Relaxed structures: TaW2Si6

In TaW2Si6, one Ta atom in 5 was replaced by Sc, V or Hf. All runs used one cell of 45 atoms, in which the atoms and the lattice relaxed.

TaW2Si6 (C2/m), relaxed in r2SCAN:
{"group": "C2/m", "cell": {"a": 8.541, "b": 3.228, "c": 9.697, "beta": 112.14}, "sites": [["Si", "4i", 0.166, 0.5, 0.885], ["Si", "4i", 0.166, 0.5, 0.2249], ["Si", "4i", 0.166, 0.5, 0.5554], ["Ta", "2a", 0, 0, 0], ["W", "4i", 0.0007, 0, 0.3364]]}

TaW2Si6 (C2/m), relaxed in PBEsol:
{"group": "C2/m", "cell": {"a": 8.546, "b": 3.218, "c": 9.666, "beta": 112.07}, "sites": [["Si", "4i", 0.1661, 0.5, 0.2248], ["Si", "4i", 0.1663, 0.5, 0.5554], ["Si", "4i", 0.1663, 0.5, 0.8853], ["Ta", "2a", 0, 0, 0], ["W", "4i", 0.0007, 0, 0.3364]]}

TaW2Si6 (C2/m), relaxed in r2SCAN+D3(BJ)-ATM:
{"group": "C2/m", "cell": {"a": 8.519, "b": 3.217, "c": 9.664, "beta": 112.13}, "sites": [["Si", "4i", 0.1662, 0.5, 0.2249], ["Si", "4i", 0.1662, 0.5, 0.8851], ["Si", "4i", 0.1662, 0.5, 0.5554], ["Ta", "2a", 0, 0, 0], ["W", "4i", 0.0007, 0, 0.3364]]}

Sc substituting for Ta in TaW2Si6 (C2/m), 1 in 5, relaxed in r2SCAN:
{"group": "C2/m", "cell": {"a": 8.557, "b": 16.157, "c": 9.733, "beta": 112.12}, "sites": [["Sc", "2a", 0, 0, 0], ["Si", "4i", 0.1621, 0.5, 0.8817], ["Si", "4i", 0.165, 0.5, 0.2238], ["Si", "4i", 0.1654, 0.5, 0.5555], ["Si", "8j", 0.1651, 0.2998, 0.884], ["Si", "8j", 0.1659, 0.2994, 0.225], ["Si", "8j", 0.166, 0.3003, 0.5556], ["Si", "8j", 0.1661, 0.1022, 0.8803], ["Si", "8j", 0.1665, 0.1005, 0.5553], ["Si", "8j", 0.1667, 0.1012, 0.2279], ["Ta", "4g", 0, 0.1983, 0], ["Ta", "4g", 0, 0.3995, 0], ["W", "4i", 0.0007, 0, 0.3364], ["W", "8j", 0.0008, 0.2005, 0.3375], ["W", "8j", 0.0008, 0.3998, 0.3366]]}

Sc substituting for Ta in TaW2Si6 (C2/m), 1 in 5, relaxed in PBEsol:
{"group": "C2/m", "cell": {"a": 8.563, "b": 16.098, "c": 9.698, "beta": 112.05}, "sites": [["Sc", "2a", 0, 0, 0], ["Si", "4i", 0.1634, 0.5, 0.883], ["Si", "4i", 0.165, 0.5, 0.2238], ["Si", "4i", 0.1656, 0.5, 0.5555], ["Si", "8j", 0.1655, 0.2997, 0.8845], ["Si", "8j", 0.1661, 0.2995, 0.2248], ["Si", "8j", 0.1663, 0.3003, 0.5557], ["Si", "8j", 0.1664, 0.1016, 0.8815], ["Si", "8j", 0.1667, 0.1004, 0.5555], ["Si", "8j", 0.1667, 0.1009, 0.2272], ["Ta", "4g", 0, 0.1984, 0], ["Ta", "4g", 0, 0.3994, 0], ["W", "4i", 0.0007, 0, 0.3365], ["W", "8j", 0.0007, 0.3998, 0.3365], ["W", "8j", 0.0007, 0.2004, 0.3373]]}

Sc substituting for Ta in TaW2Si6 (C2/m), 1 in 5, relaxed in r2SCAN+D3(BJ)-ATM:
{"group": "C2/m", "cell": {"a": 8.535, "b": 16.101, "c": 9.697, "beta": 112.1}, "sites": [["Sc", "2a", 0, 0, 0], ["Si", "4i", 0.1625, 0.5, 0.8821], ["Si", "4i", 0.1651, 0.5, 0.2238], ["Si", "4i", 0.1655, 0.5, 0.5555], ["Si", "8j", 0.1653, 0.2998, 0.8842], ["Si", "8j", 0.1661, 0.2994, 0.225], ["Si", "8j", 0.1661, 0.3003, 0.5557], ["Si", "8j", 0.1664, 0.1021, 0.8806], ["Si", "8j", 0.1666, 0.1005, 0.5554], ["Si", "8j", 0.1669, 0.1012, 0.2277], ["Ta", "4g", 0, 0.1983, 0], ["Ta", "4g", 0, 0.3995, 0], ["W", "4i", 0.0007, 0, 0.3364], ["W", "8j", 0.0008, 0.2005, 0.3374], ["W", "8j", 0.0008, 0.3998, 0.3366]]}

V substituting for Ta in TaW2Si6 (C2/m), 1 in 5, relaxed in r2SCAN:
{"group": "C2/m", "cell": {"a": 8.517, "b": 16.099, "c": 9.666, "beta": 112.17}, "sites": [["Si", "4i", 0.1662, 0.5, 0.2255], ["Si", "4i", 0.1665, 0.5, 0.5555], ["Si", "4i", 0.1711, 0.5, 0.8873], ["Si", "8j", 0.1633, 0.0979, 0.2206], ["Si", "8j", 0.1637, 0.0979, 0.888], ["Si", "8j", 0.1661, 0.1, 0.5555], ["Si", "8j", 0.1663, 0.3001, 0.8852], ["Si", "8j", 0.1663, 0.3002, 0.556], ["Si", "8j", 0.1667, 0.3004, 0.2245], ["Ta", "4g", 0, 0.2003, 0], ["Ta", "4g", 0, 0.4008, 0], ["V", "2a", 0, 0, 0], ["W", "4i", 0.0006, 0, 0.336], ["W", "8j", 0.0002, 0.4003, 0.6644], ["W", "8j", 0.0008, 0.1998, 0.3358]]}

V substituting for Ta in TaW2Si6 (C2/m), 1 in 5, relaxed in PBEsol:
{"group": "C2/m", "cell": {"a": 8.522, "b": 16.053, "c": 9.637, "beta": 112.09}, "sites": [["Si", "4i", 0.1663, 0.5, 0.2252], ["Si", "4i", 0.1667, 0.5, 0.5555], ["Si", "4i", 0.1712, 0.5, 0.8876], ["Si", "8j", 0.1634, 0.098, 0.2205], ["Si", "8j", 0.164, 0.0979, 0.8882], ["Si", "8j", 0.1663, 0.1001, 0.5555], ["Si", "8j", 0.1665, 0.3001, 0.8855], ["Si", "8j", 0.1666, 0.3002, 0.5562], ["Si", "8j", 0.1668, 0.3004, 0.2243], ["Ta", "4g", 0, 0.2002, 0], ["Ta", "4g", 0, 0.4008, 0], ["V", "2a", 0, 0, 0], ["W", "4i", 0.0006, 0, 0.3359], ["W", "8j", 0.0002, 0.4003, 0.6645], ["W", "8j", 0.0008, 0.1998, 0.3358]]}

V substituting for Ta in TaW2Si6 (C2/m), 1 in 5, relaxed in r2SCAN+D3(BJ)-ATM:
{"group": "C2/m", "cell": {"a": 8.494, "b": 16.045, "c": 9.633, "beta": 112.15}, "sites": [["Si", "4i", 0.1664, 0.5, 0.2255], ["Si", "4i", 0.1667, 0.5, 0.5555], ["Si", "4i", 0.1713, 0.5, 0.8874], ["Si", "8j", 0.1634, 0.0979, 0.2205], ["Si", "8j", 0.1638, 0.0978, 0.8881], ["Si", "8j", 0.1663, 0.1, 0.5555], ["Si", "8j", 0.1665, 0.3002, 0.5561], ["Si", "8j", 0.1665, 0.3001, 0.8853], ["Si", "8j", 0.1668, 0.3004, 0.2245], ["Ta", "4g", 0, 0.2003, 0], ["Ta", "4g", 0, 0.4008, 0], ["V", "2a", 0, 0, 0], ["W", "4i", 0.0006, 0, 0.336], ["W", "8j", 0.0002, 0.4003, 0.6645], ["W", "8j", 0.0008, 0.1998, 0.3358]]}

Hf substituting for Ta in TaW2Si6 (C2/m), 1 in 5, relaxed in r2SCAN:
{"group": "C2/m", "cell": {"a": 8.564, "b": 16.126, "c": 9.743, "beta": 112.16}, "sites": [["Hf", "2a", 0, 0, 0], ["Si", "4i", 0.1625, 0.5, 0.8828], ["Si", "4i", 0.1651, 0.5, 0.2242], ["Si", "4i", 0.1655, 0.5, 0.5555], ["Si", "8j", 0.1652, 0.2997, 0.8841], ["Si", "8j", 0.1657, 0.2995, 0.2251], ["Si", "8j", 0.166, 0.3001, 0.5555], ["Si", "8j", 0.1664, 0.1003, 0.5555], ["Si", "8j", 0.1669, 0.1013, 0.8814], ["Si", "8j", 0.1672, 0.101, 0.2282], ["Ta", "4g", 0, 0.1985, 0], ["Ta", "4g", 0, 0.3991, 0], ["W", "4i", 0.0008, 0, 0.3371], ["W", "8j", 0.0007, 0.2003, 0.3372], ["W", "8j", 0.001, 0.3998, 0.3369]]}

Hf substituting for Ta in TaW2Si6 (C2/m), 1 in 5, relaxed in PBEsol:
{"group": "C2/m", "cell": {"a": 8.568, "b": 16.078, "c": 9.708, "beta": 112.08}, "sites": [["Hf", "2a", 0, 0, 0], ["Si", "4i", 0.1633, 0.5, 0.8836], ["Si", "4i", 0.1652, 0.5, 0.224], ["Si", "4i", 0.1658, 0.5, 0.5556], ["Si", "8j", 0.1656, 0.2997, 0.8846], ["Si", "8j", 0.1659, 0.2996, 0.225], ["Si", "8j", 0.1663, 0.3001, 0.5555], ["Si", "8j", 0.1666, 0.1003, 0.5556], ["Si", "8j", 0.1671, 0.1011, 0.8823], ["Si", "8j", 0.1673, 0.1008, 0.2277], ["Ta", "4g", 0, 0.1987, 0], ["Ta", "4g", 0, 0.3992, 0], ["W", "4i", 0.0008, 0, 0.3371], ["W", "8j", 0.0007, 0.2003, 0.3371], ["W", "8j", 0.0009, 0.3998, 0.3368]]}

Hf substituting for Ta in TaW2Si6 (C2/m), 1 in 5, relaxed in r2SCAN+D3(BJ)-ATM:
{"group": "C2/m", "cell": {"a": 8.541, "b": 16.071, "c": 9.71, "beta": 112.14}, "sites": [["Hf", "2a", 0, 0, 0], ["Si", "4i", 0.1628, 0.5, 0.883], ["Si", "4i", 0.1652, 0.5, 0.2242], ["Si", "4i", 0.1657, 0.5, 0.5556], ["Si", "8j", 0.1654, 0.2997, 0.8843], ["Si", "8j", 0.1659, 0.2995, 0.2251], ["Si", "8j", 0.1662, 0.3001, 0.5555], ["Si", "8j", 0.1666, 0.1003, 0.5556], ["Si", "8j", 0.1671, 0.1013, 0.8817], ["Si", "8j", 0.1674, 0.1009, 0.2282], ["Ta", "4g", 0, 0.1985, 0], ["Ta", "4g", 0, 0.3991, 0], ["W", "4i", 0.0008, 0, 0.3371], ["W", "8j", 0.0007, 0.2003, 0.3372], ["W", "8j", 0.0009, 0.3998, 0.3368]]}
